Relaxed structures: MnZn3

One point defect at a time was put into MnZn3: Mn vacancy; H interstitial; O interstitial. The perfect cell has 32 atoms. Its lattice was held, and the atoms relaxed.

A neutral Mn vacancy in MnZn3 (Pm-3m), 32-atom cell, spin-polarized, not the ground state, relaxed in PBE (VASP):
{"group": "Pm-3m", "cell": {"a": 7.633}, "sites": [["Mn", "1b", 0.5, 0.5, 0.5], ["Mn", "3c", 0, 0.5, 0.5], ["Mn", "3d", 0, 0, 0.5], ["Zn", "12i", 0, 0.2473, 0.2473], ["Zn", "12j", 0.2489, 0.2489, 0.5]]}

A neutral H interstitial in MnZn3 (Pm-3m), 32-atom cell, spin-polarized, not the ground state, relaxed in PBE (VASP):
{"group": "P4/mmm", "cell": {"a": 7.633, "c": 7.633}, "sites": [["H", "1a", 0, 0, 0], ["Mn", "2g", 0, 0, 0.2408], ["Mn", "2h", 0.5, 0.5, 0.2515], ["Mn", "4i", 0, 0.5, 0.254], ["Zn", "4l", 0, 0.2657, 0], ["Zn", "4m", 0, 0.2472, 0.5], ["Zn", "4n", 0.2534, 0.5, 0], ["Zn", "4o", 0.2502, 0.5, 0.5], ["Zn", "8r", 0.25, 0.25, 0.2504]]}

A neutral O interstitial in MnZn3 (Pm-3m), 32-atom cell, spin-polarized, not the ground state, relaxed in PBE (VASP):
{"group": "P4/mmm", "cell": {"a": 7.633, "c": 7.633}, "sites": [["Mn", "2g", 0, 0, 0.2589], ["Mn", "2h", 0.5, 0.5, 0.2554], ["Mn", "4i", 0, 0.5, 0.2571], ["O", "1a", 0, 0, 0], ["Zn", "4l", 0, 0.2815, 0], ["Zn", "4m", 0, 0.252, 0.5], ["Zn", "4n", 0.2583, 0.5, 0], ["Zn", "4o", 0.2504, 0.5, 0.5], ["Zn", "8r", 0.2523, 0.2523, 0.2522]]}
